Relaxed structures: KOsAlH6

In KOsAlH6, every Os atom was replaced by Fe or Ru. Each began in the structure of KOsAlH6, and the atoms and the lattice relaxed within its symmetry.

KOsAlH6 (P312), unstable to distortion according to a learned potential, relaxed in PBEsol (VASP):
{"group": "P312", "cell": {"a": 4.425, "c": 6.073}, "sites": [["Al", "1b", 0, 0, 0.5], ["H", "6l", 0.3777, 0.0237, 0.3248], ["K", "1c", "1/3", "2/3", 0], ["Os", "1f", "2/3", "1/3", 0.5]]}

KOsAlH6 (P312), unstable to distortion according to a learned potential, relaxed in r2SCAN (VASP):
{"group": "P312", "cell": {"a": 4.435, "c": 6.069}, "sites": [["Al", "1b", 0, 0, 0.5], ["H", "6l", 0.3708, 0.0282, 0.3257], ["K", "1c", "1/3", "2/3", 0], ["Os", "1f", "2/3", "1/3", 0.5]]}

KFeAlH6 (P312), relaxed in PBEsol (VASP):
{"group": "P312", "cell": {"a": 4.254, "c": 5.87}, "sites": [["Al", "1b", 0, 0, 0.5], ["Fe", "1f", "2/3", "1/3", 0.5], ["H", "6l", 0.383, 0.0412, 0.3335], ["K", "1c", "1/3", "2/3", 0]]}

KFeAlH6 (P312), relaxed in r2SCAN (VASP):
{"group": "P312", "cell": {"a": 4.294, "c": 5.833}, "sites": [["Al", "1b", 0, 0, 0.5], ["Fe", "1f", "2/3", "1/3", 0.5], ["H", "6l", 0.3717, 0.049, 0.3325], ["K", "1c", "1/3", "2/3", 0]]}

KRuAlH6 (P312), relaxed in PBEsol (VASP):
{"group": "P312", "cell": {"a": 4.415, "c": 5.986}, "sites": [["Al", "1b", 0, 0, 0.5], ["H", "6l", 0.3688, 0.0303, 0.3256], ["K", "1c", "1/3", "2/3", 0], ["Ru", "1f", "2/3", "1/3", 0.5]]}

KRuAlH6 (P312), relaxed in r2SCAN (VASP):
{"group": "P312", "cell": {"a": 4.437, "c": 5.979}, "sites": [["Al", "1b", 0, 0, 0.5], ["H", "6l", 0.3619, 0.0343, 0.3267], ["K", "1c", "1/3", "2/3", 0], ["Ru", "1f", "2/3", "1/3", 0.5]]}

KFeAlH6 (P312), held on the lattice of KOsAlH6, relaxed in HSE06 (VASP):
{"group": "P312", "cell": {"a": 4.435, "c": 6.098}, "sites": [["Al", "1b", 0, 0, 0.5], ["Fe", "1f", "2/3", "1/3", 0.5], ["H", "6l", 0.3651, 0.0522, 0.3393], ["K", "1c", "1/3", "2/3", 0]]}

KFeAlH6 (P312), held on the lattice of KOsAlH6, relaxed in PBEsol (VASP):
{"group": "P312", "cell": {"a": 4.425, "c": 6.073}, "sites": [["Al", "1b", 0, 0, 0.5], ["Fe", "1f", "2/3", "1/3", 0.5], ["H", "6l", 0.3815, 0.0482, 0.3408], ["K", "1c", "1/3", "2/3", 0]]}

KFeAlH6 (P312), held on the lattice of KOsAlH6, relaxed in r2SCAN (VASP):
{"group": "P312", "cell": {"a": 4.435, "c": 6.069}, "sites": [["Al", "1b", 0, 0, 0.5], ["Fe", "1f", "2/3", "1/3", 0.5], ["H", "6l", 0.3699, 0.0529, 0.3402], ["K", "1c", "1/3", "2/3", 0]]}
